Relaxed structures: ZrCuGeAs

In ZrCuGeAs, one Cu atom in 8 was replaced by Ni, Zn or Ag. All runs used one cell of 32 atoms, in which the atoms and the lattice relaxed.

ZrCuGeAs (P4/nmm), relaxed in r2SCAN:
{"group": "P4/nmm", "origin": 2, "cell": {"a": 3.716, "c": 9.645}, "sites": [["As", "2c", 0.25, 0.25, 0.8261], ["Cu", "2a", 0.25, 0.75, 0], ["Ge", "2b", 0.25, 0.75, 0.5], ["Zr", "2c", 0.25, 0.25, 0.2733]]}

ZrCuGeAs (P4/nmm), relaxed in PBEsol:
{"group": "P4/nmm", "origin": 2, "cell": {"a": 3.701, "c": 9.444}, "sites": [["As", "2c", 0.25, 0.25, 0.8239], ["Cu", "2a", 0.25, 0.75, 0], ["Ge", "2b", 0.25, 0.75, 0.5], ["Zr", "2c", 0.25, 0.25, 0.27]]}

ZrCuGeAs (P4/nmm), relaxed in r2SCAN+rVV10:
{"group": "P4/nmm", "origin": 2, "cell": {"a": 3.706, "c": 9.595}, "sites": [["As", "2c", 0.25, 0.25, 0.826], ["Cu", "2a", 0.25, 0.75, 0], ["Ge", "2b", 0.25, 0.75, 0.5], ["Zr", "2c", 0.25, 0.25, 0.2727]]}

ZrCuGeAs (P4/nmm), relaxed in HSE06:
{"group": "P4/nmm", "origin": 2, "cell": {"a": 3.713, "c": 9.626}, "sites": [["As", "2c", 0.25, 0.25, 0.8228], ["Cu", "2a", 0.25, 0.75, 0], ["Ge", "2b", 0.25, 0.75, 0.5], ["Zr", "2c", 0.25, 0.25, 0.2737]]}

Ni substituting for Cu in ZrCuGeAs (P4/nmm), 1 in 8, relaxed in r2SCAN:
{"group": "I-4m2", "cell": {"a": 7.423, "c": 19.226}, "sites": [["As", "8i", 0, 0.2458, 0.0853], ["As", "8i", 0, 0.2498, 0.5869], ["Cu", "2b", 0, 0, 0.5], ["Cu", "4f", 0, 0.5, 0.0003], ["Cu", "8g", 0.2488, 0.2488, 0.5], ["Ge", "2c", 0, 0.5, 0.25], ["Ge", "2d", 0, 0.5, 0.75], ["Ge", "4e", 0, 0, 0.2501], ["Ge", "8h", 0.2499, 0.2501, 0.75], ["Ni", "2a", 0, 0, 0], ["Zr", "8i", 0, 0.2488, 0.8641], ["Zr", "8i", 0, 0.2518, 0.3644]]}

Ni substituting for Cu in ZrCuGeAs (P4/nmm), 1 in 8, relaxed in PBEsol:
{"group": "I-4m2", "cell": {"a": 7.396, "c": 18.833}, "sites": [["As", "8i", 0, 0.2459, 0.0861], ["As", "8i", 0, 0.2496, 0.5883], ["Cu", "2b", 0, 0, 0.5], ["Cu", "4f", 0, 0.5, 0], ["Cu", "8g", 0.2486, 0.2486, 0.5], ["Ge", "2c", 0, 0.5, 0.25], ["Ge", "2d", 0, 0.5, 0.75], ["Ge", "4e", 0, 0, 0.2501], ["Ge", "8h", 0.2499, 0.2501, 0.75], ["Ni", "2a", 0, 0, 0], ["Zr", "8i", 0, 0.249, 0.8655], ["Zr", "8i", 0, 0.252, 0.3658]]}

Ni substituting for Cu in ZrCuGeAs (P4/nmm), 1 in 8, relaxed in r2SCAN+rVV10:
{"group": "I-4m2", "cell": {"a": 7.404, "c": 19.131}, "sites": [["As", "8i", 0, 0.2458, 0.0853], ["As", "8i", 0, 0.2498, 0.587], ["Cu", "2b", 0, 0, 0.5], ["Cu", "4f", 0, 0.5, 0.0003], ["Cu", "8g", 0.2487, 0.2487, 0.5], ["Ge", "2c", 0, 0.5, 0.25], ["Ge", "2d", 0, 0.5, 0.75], ["Ge", "4e", 0, 0, 0.2501], ["Ge", "8h", 0.2499, 0.2501, 0.75], ["Ni", "2a", 0, 0, 0], ["Zr", "8i", 0, 0.2488, 0.8643], ["Zr", "8i", 0, 0.2518, 0.3646]]}

Ni substituting for Cu in ZrCuGeAs (P4/nmm), 1 in 8, relaxed in HSE06:
{"group": "I-4m2", "cell": {"a": 7.415, "c": 19.181}, "sites": [["As", "8i", 0, 0.2454, 0.0867], ["As", "8i", 0, 0.2497, 0.5885], ["Cu", "2b", 0, 0, 0.5], ["Cu", "4f", 0, 0.5, 0.0002], ["Cu", "8g", 0.2489, 0.2489, 0.5], ["Ge", "2c", 0, 0.5, 0.25], ["Ge", "2d", 0, 0.5, 0.75], ["Ge", "4e", 0, 0, 0.2501], ["Ge", "8h", 0.2499, 0.2501, 0.75], ["Ni", "2a", 0, 0, 0], ["Zr", "8i", 0, 0.2485, 0.8641], ["Zr", "8i", 0, 0.252, 0.3643]]}

Zn substituting for Cu in ZrCuGeAs (P4/nmm), 1 in 8, relaxed in r2SCAN:
{"group": "I-4m2", "cell": {"a": 7.43, "c": 19.443}, "sites": [["As", "8i", 0, 0.2507, 0.5868], ["As", "8i", 0, 0.2522, 0.0885], ["Cu", "2b", 0, 0, 0.5], ["Cu", "4f", 0, 0.5, 0.0003], ["Cu", "8g", 0.2499, 0.2499, 0.5], ["Ge", "2c", 0, 0.5, 0.25], ["Ge", "2d", 0, 0.5, 0.75], ["Ge", "4e", 0, 0, 0.25], ["Ge", "8h", 0.2499, 0.2501, 0.25], ["Zn", "2a", 0, 0, 0], ["Zr", "8i", 0, 0.2478, 0.3622], ["Zr", "8i", 0, 0.2517, 0.8619]]}

Zn substituting for Cu in ZrCuGeAs (P4/nmm), 1 in 8, relaxed in PBEsol:
{"group": "I-4m2", "cell": {"a": 7.397, "c": 19.056}, "sites": [["As", "8i", 0, 0.2507, 0.5877], ["As", "8i", 0, 0.2527, 0.0903], ["Cu", "2b", 0, 0, 0.5], ["Cu", "4f", 0, 0.5, 0.0006], ["Cu", "8g", 0.2494, 0.2494, 0], ["Ge", "2c", 0, 0.5, 0.25], ["Ge", "2d", 0, 0.5, 0.75], ["Ge", "4e", 0, 0, 0.2499], ["Ge", "8h", 0.25, 0.25, 0.25], ["Zn", "2a", 0, 0, 0], ["Zr", "8i", 0, 0.2476, 0.3639], ["Zr", "8i", 0, 0.2515, 0.8637]]}

Zn substituting for Cu in ZrCuGeAs (P4/nmm), 1 in 8, relaxed in r2SCAN+rVV10:
{"group": "I-4m2", "cell": {"a": 7.409, "c": 19.348}, "sites": [["As", "8i", 0, 0.2507, 0.5868], ["As", "8i", 0, 0.2523, 0.0887], ["Cu", "2b", 0, 0, 0.5], ["Cu", "4f", 0, 0.5, 0.0003], ["Cu", "8g", 0.2499, 0.2499, 0], ["Ge", "2c", 0, 0.5, 0.25], ["Ge", "2d", 0, 0.5, 0.75], ["Ge", "4e", 0, 0, 0.25], ["Ge", "8h", 0.2499, 0.2501, 0.25], ["Zn", "2a", 0, 0, 0], ["Zr", "8i", 0, 0.2478, 0.3625], ["Zr", "8i", 0, 0.2516, 0.8622]]}

Zn substituting for Cu in ZrCuGeAs (P4/nmm), 1 in 8, relaxed in HSE06:
{"group": "I-4m2", "cell": {"a": 7.425, "c": 19.404}, "sites": [["As", "8i", 0, 0.2507, 0.5885], ["As", "8i", 0, 0.2518, 0.0902], ["Cu", "2b", 0, 0, 0.5], ["Cu", "4f", 0, 0.5, 0.0003], ["Cu", "8g", 0.2497, 0.2497, 0.5], ["Ge", "2c", 0, 0.5, 0.25], ["Ge", "2d", 0, 0.5, 0.75], ["Ge", "4e", 0, 0, 0.25], ["Ge", "8h", 0.2499, 0.2501, 0.25], ["Zn", "2a", 0, 0, 0], ["Zr", "8i", 0, 0.2478, 0.362], ["Zr", "8i", 0, 0.2517, 0.8616]]}

Ag substituting for Cu in ZrCuGeAs (P4/nmm), 1 in 8, relaxed in r2SCAN:
{"group": "I-4m2", "cell": {"a": 7.445, "c": 19.493}, "sites": [["Ag", "2a", 0, 0, 0], ["As", "8i", 0, 0.2513, 0.5871], ["As", "8i", 0, 0.2573, 0.0909], ["Cu", "2b", 0, 0, 0.5], ["Cu", "4f", 0, 0.5, 0.0009], ["Cu", "8g", 0.2443, 0.2443, 0.5], ["Ge", "2c", 0, 0.5, 0.25], ["Ge", "2d", 0, 0.5, 0.75], ["Ge", "4e", 0, 0, 0.2498], ["Ge", "8h", 0.2496, 0.2504, 0.75], ["Zr", "8i", 0, 0.2478, 0.362], ["Zr", "8i", 0, 0.2497, 0.8622]]}

Ag substituting for Cu in ZrCuGeAs (P4/nmm), 1 in 8, relaxed in PBEsol:
{"group": "I-4m2", "cell": {"a": 7.419, "c": 19.052}, "sites": [["Ag", "2a", 0, 0, 0], ["As", "8i", 0, 0.2512, 0.5881], ["As", "8i", 0, 0.2568, 0.0921], ["Cu", "2b", 0, 0, 0.5], ["Cu", "4f", 0, 0.5, 0.001], ["Cu", "8g", 0.245, 0.245, 0.5], ["Ge", "2c", 0, 0.5, 0.25], ["Ge", "2d", 0, 0.5, 0.75], ["Ge", "4e", 0, 0, 0.2497], ["Ge", "8h", 0.2496, 0.2504, 0.75], ["Zr", "8i", 0, 0.2474, 0.3638], ["Zr", "8i", 0, 0.2498, 0.864]]}

Ag substituting for Cu in ZrCuGeAs (P4/nmm), 1 in 8, relaxed in r2SCAN+rVV10:
{"group": "I-4m2", "cell": {"a": 7.425, "c": 19.386}, "sites": [["Ag", "2a", 0, 0, 0], ["As", "8i", 0, 0.2512, 0.5871], ["As", "8i", 0, 0.2573, 0.091], ["Cu", "2b", 0, 0, 0.5], ["Cu", "4f", 0, 0.5, 0.0009], ["Cu", "8g", 0.2446, 0.2446, 0.5], ["Ge", "2c", 0, 0.5, 0.25], ["Ge", "2d", 0, 0.5, 0.75], ["Ge", "4e", 0, 0, 0.2498], ["Ge", "8h", 0.2496, 0.2504, 0.75], ["Zr", "8i", 0, 0.2477, 0.3624], ["Zr", "8i", 0, 0.2497, 0.8626]]}

Ag substituting for Cu in ZrCuGeAs (P4/nmm), 1 in 8, relaxed in HSE06:
{"group": "I-4m2", "cell": {"a": 7.438, "c": 19.452}, "sites": [["Ag", "2a", 0, 0, 0], ["As", "8i", 0, 0.2512, 0.5888], ["As", "8i", 0, 0.2564, 0.0924], ["Cu", "2b", 0, 0, 0.5], ["Cu", "4f", 0, 0.5, 0.0009], ["Cu", "8g", 0.2445, 0.2445, 0.5], ["Ge", "2c", 0, 0.5, 0.25], ["Ge", "2d", 0, 0.5, 0.75], ["Ge", "4e", 0, 0, 0.2498], ["Ge", "8h", 0.2496, 0.2504, 0.75], ["Zr", "8i", 0, 0.2479, 0.3619], ["Zr", "8i", 0, 0.2496, 0.8621]]}
